Relaxed structures: Al2NP

One point defect at a time was put into strained Al2NP: P vacancy; Al-on-P antisite. The perfect cell has 32 atoms. Its lattice was held, and the atoms relaxed.

Al2NP (Cm), under -2.25% of biaxial strain in the (10-10) plane (on the ordered crystal's own axes), relaxed in PBE (VASP):
{"group": "Cm", "cell": {"a": 6.138, "b": 3.411, "c": 5.664, "beta": 90.33}, "sites": [["Al", "2a", 0.0033, 0, 0.4568], ["Al", "2a", 0.1673, 0.5, 0.0455], ["N", "2a", 0.1691, 0.5, 0.3785], ["P", "2a", 0.4936, 0.5, 0.8692]]}

A neutral P vacancy in Al2NP (Cm), under -2.25% of biaxial strain in the (10-10) plane (on the ordered crystal's own axes), 32-atom cell, relaxed in PBE (VASP):
31
Lattice="0 -5.6464 -6.1219 0 -5.6814 6.1549 -6.8211 -5.6639 0.0165" pbc="T T T"
N -3.404 -7.781 -4.073
Al 0 -5.895 -4.047
Al -5.128 -8.224 -3.081
Al -1.707 -8.24 -3.046
P -5.167 -10.577 -2.828
P -1.654 -4.913 -2.845
Al -1.739 -11.564 -1.086
Al -5.082 -5.9 -1.102
N -5.122 -13.486 -0.986
N -5.113 -7.794 -1.03
N -1.699 -7.822 -1.003
Al -5.395 -11.591 -0.779
Al -1.426 -5.927 -0.796
Al -3.408 -13.899 0.023
Al 0 -8.307 0.007
Al -3.413 -8.235 0.007
P -3.334 -4.942 0.046
Al 0 -2.556 -0.011
P -3.487 -10.605 0.062
P 0 -10.642 0.054
Al 0 -5.939 1.672
N 0 -7.828 2.019
Al -3.343 -11.57 2.131
N -3.417 -7.799 2.066
Al -3.478 -5.906 2.115
N 0 -2.142 2.051
P -5.203 -10.612 2.977
P -1.618 -4.948 2.96
Al -5.114 -8.258 3.092
Al -1.693 -8.242 3.058
N -1.708 -7.812 5.108

A neutral Al-on-P antisite in Al2NP (Cm), under -2.25% of biaxial strain in the (10-10) plane (on the ordered crystal's own axes), 32-atom cell, relaxed in PBE (VASP):
32
Lattice="0 -5.6464 -6.1219 0 -5.6814 6.1549 -6.8211 -5.6639 0.0165" pbc="T T T"
N -3.333 -7.818 -4.135
Al 0 -6.073 -4.027
N 0 -7.866 -3.469
Al -5.047 -8.294 -3.23
P -1.633 -4.976 -2.859
P -5.188 -10.64 -2.843
Al -1.798 -8.254 -2.837
N -4.992 -7.72 -1.357
Al -1.872 -11.5 -1.174
Al -4.949 -5.836 -1.191
N -5.015 -13.605 -0.909
N -1.806 -7.941 -0.925
Al -5.467 -11.731 -0.792
Al -1.354 -6.067 -0.809
Al 0 -2.213 -0.695
Al -3.309 -13.94 -0.022
P 0 -10.85 0.018
P -3.604 -10.639 0.05
Al 0 -8.424 -0.034
Al -3.512 -8.276 -0.038
P -3.217 -4.975 0.033
Al 0 -3.602 1.322
Al 0 -6.079 1.683
N 0 -7.939 1.943
N -3.488 -7.836 2.004
Al -3.31 -11.61 2.09
Al -3.511 -5.946 2.074
P -5.178 -10.61 2.911
Al -1.774 -8.311 2.908
P -1.643 -4.946 2.895
Al -5.023 -8.272 3.301
N -1.83 -7.738 4.781
